Relaxed structures: LiNbO3

In LiNbO3, every O atom was replaced by S or Se. Each began in the structure of LiNbO3, and the atoms and the lattice relaxed within its symmetry.

LiNbSe3 (R3c), unstable to distortion according to a learned potential, relaxed in PBE (VASP):
{"group": "R3c", "cell": {"a": 6.64, "c": 17.644}, "sites": [["Li", "6a", 0, 0, 0.2968], ["Nb", "6a", 0, 0, 0.4918], ["Se", "18b", 0.0232, 0.3334, 0.0611]]}
